Relaxed structures: CaB2SnO6

One point defect at a time was put into CaB2SnO6: B vacancy; Ca vacancy; H interstitial. The perfect cell has 40 atoms. Its lattice was held, and the atoms relaxed.

CaB2SnO6 (R-3), relaxed in r2SCAN:
{"group": "R-3", "cell": {"a": 4.868, "c": 16.106}, "sites": [["B", "6c", 0, 0, 0.2395], ["Ca", "3a", 0, 0, 0], ["O", "18f", 0.0292, 0.2961, 0.2419], ["Sn", "3b", 0, 0, 0.5]]}

A neutral B vacancy in CaB2SnO6 (R-3), 40-atom cell, spin-polarized, relaxed in r2SCAN:
{"group": "R3", "cell": {"a": 9.735, "c": 16.106}, "sites": [["B", "3a", 0, 0, 0.7549], ["B", "9b", 0.1607, 0.8273, 0.5729], ["B", "9b", 0.1618, 0.8282, 0.0949], ["Ca", "3a", 0, 0, 0.0007], ["Ca", "9b", 0.0198, 0.5041, 0.9973], ["O", "9b", 0.0059, 0.1444, 0.754], ["O", "9b", 0.0137, 0.6957, 0.0897], ["O", "9b", 0.0235, 0.2005, 0.0926], ["O", "9b", 0.0259, 0.8392, 0.5763], ["O", "9b", 0.0382, 0.3457, 0.573], ["O", "9b", 0.1514, 0.6813, 0.5747], ["O", "9b", 0.1712, 0.1238, 0.2514], ["O", "9b", 0.1855, 0.0382, 0.4279], ["Sn", "3a", 0, 0, 0.5044], ["Sn", "9b", 0.0062, 0.4979, 0.4955]]}

A neutral B vacancy in CaB2SnO6 (R-3), 40-atom cell, spin-polarized, relaxed in PBEsol:
{"group": "R3", "cell": {"a": 9.737, "c": 16.067}, "sites": [["B", "3a", 0, 0, 0.7573], ["B", "9b", 0.0006, 0.5064, 0.2398], ["B", "9b", 0.164, 0.8294, 0.0939], ["Ca", "3a", 0, 0, 0.9995], ["Ca", "9b", 0.0199, 0.5062, 0.9983], ["O", "9b", 0.0062, 0.1452, 0.7559], ["O", "9b", 0.0129, 0.6508, 0.7573], ["O", "9b", 0.0226, 0.2012, 0.0886], ["O", "9b", 0.0243, 0.8382, 0.5772], ["O", "9b", 0.0364, 0.3438, 0.5737], ["O", "9b", 0.1485, 0.68, 0.5757], ["O", "9b", 0.1504, 0.1078, 0.2485], ["O", "9b", 0.184, 0.4821, 0.0945], ["Sn", "3a", 0, 0, 0.5048], ["Sn", "9b", 0.0008, 0.4953, 0.4964]]}

A neutral Ca vacancy in CaB2SnO6 (R-3), 40-atom cell, spin-polarized, relaxed in r2SCAN:
{"group": "R-3", "cell": {"a": 9.735, "c": 16.106}, "sites": [["B", "6c", 0, 0, 0.2388], ["B", "18f", 0.0003, 0.5015, 0.7599], ["Ca", "9e", 0, 0.5, 0], ["O", "18f", 0.0126, 0.6476, 0.7585], ["O", "18f", 0.0138, 0.1476, 0.7582], ["O", "18f", 0.0199, 0.2053, 0.0937], ["O", "18f", 0.0338, 0.8499, 0.5766], ["Sn", "3b", 0, 0, 0.5], ["Sn", "9d", 0, 0.5, 0.5]]}

A neutral Ca vacancy in CaB2SnO6 (R-3), 40-atom cell, spin-polarized, relaxed in PBEsol:
{"group": "R-3", "cell": {"a": 9.737, "c": 16.067}, "sites": [["B", "6c", 0, 0, 0.2391], ["B", "18f", 0.0005, 0.5009, 0.7603], ["Ca", "9e", 0, 0.5, 0], ["O", "18f", 0.0112, 0.647, 0.7581], ["O", "18f", 0.0122, 0.1473, 0.7576], ["O", "18f", 0.0198, 0.2033, 0.0941], ["O", "18f", 0.0323, 0.8481, 0.5768], ["Sn", "3b", 0, 0, 0.5], ["Sn", "9d", 0, 0.5, 0.5]]}

A neutral H interstitial in CaB2SnO6 (R-3), 40-atom cell, spin-polarized, relaxed in r2SCAN:
41
Lattice="0 -5.6206 -5.3686 4.8675 2.8103 -5.3686 4.8675 -2.8103 5.3686" pbc="T T T"
O 5.685 -3.919 -6.907
O 3.509 -2.948 -6.914
B 4.878 -2.793 -6.929
O 5.431 -1.55 -6.832
Ca 7.288 -1.551 -5.451
Ca 4.919 -5.513 -5.4
Ca 9.609 -5.388 -5.344
O 1.583 -3.165 -4.164
O 6.748 -5.474 -3.967
B 2.395 -4.238 -3.954
O 6.411 -3.116 -3.961
O 6.218 0.079 -3.982
O 4.087 1.127 -3.984
O 1.812 -5.483 -3.897
B 7.25 -4.198 -3.873
O 3.767 -4.109 -3.901
O 8.599 -4.006 -3.889
O 4.24 -1.256 -3.926
B 4.827 -0.025 -3.906
Sn 4.825 -2.808 -2.713
O 5.691 -6.77 -1.57
B 4.901 -5.644 -1.589
O 5.46 -4.394 -1.568
O 3.152 -0.14 -1.582
O 3.537 -5.813 -1.491
O 3.208 -2.544 -1.481
O 7.991 -2.541 -1.495
O 5.867 -1.482 -1.526
B 7.246 -1.407 -1.549
O 7.866 -0.169 -1.549
B 2.593 -1.344 -1.329
O 1.309 -1.374 -0.775
Ca 7.291 -4.233 -0.067
H 1.312 -1.964 0.036
O 4.219 -3.968 1.252
B 4.838 -2.761 1.383
O 4.086 -1.6 1.387
O 6.218 -2.711 1.459
Sn 4.859 -5.528 2.618
Sn 2.447 -1.414 2.619
Sn 7.325 -1.413 2.608

A neutral H interstitial in CaB2SnO6 (R-3), 40-atom cell, spin-polarized, relaxed in PBEsol:
41
Lattice="0 -5.6215 -5.3558 4.8684 2.8108 -5.3558 4.8684 -2.8108 5.3558" pbc="T T T"
O 5.67 -3.946 -6.906
O 3.503 -2.937 -6.885
B 4.88 -2.802 -6.91
O 5.455 -1.568 -6.799
Ca 4.911 -5.521 -5.393
Ca 7.302 -1.549 -5.434
Ca 9.614 -5.403 -5.338
O 1.611 -3.139 -4.132
O 6.721 -5.473 -3.955
O 6.431 -3.1 -3.95
O 6.217 0.092 -4.018
O 4.086 1.142 -3.976
O 1.806 -5.476 -3.913
B 2.407 -4.232 -3.943
B 7.252 -4.203 -3.864
O 3.786 -4.126 -3.893
O 8.609 -4.035 -3.888
O 4.23 -1.249 -3.917
B 4.821 -0.017 -3.902
Sn 4.833 -2.807 -2.706
O 5.68 -6.776 -1.55
B 4.899 -5.639 -1.583
O 5.475 -4.391 -1.551
O 7.885 -0.164 -1.552
O 3.153 -0.142 -1.571
O 3.529 -5.792 -1.492
O 3.21 -2.553 -1.47
O 7.986 -2.543 -1.464
O 5.867 -1.455 -1.534
B 7.25 -1.399 -1.546
B 2.583 -1.35 -1.337
O 1.278 -1.398 -0.818
Ca 7.292 -4.231 -0.059
H 1.295 -1.985 0.033
O 4.208 -3.966 1.264
B 4.84 -2.762 1.392
O 4.099 -1.589 1.381
O 6.224 -2.729 1.468
Sn 4.862 -5.538 2.627
Sn 2.447 -1.406 2.604
Sn 7.321 -1.408 2.609
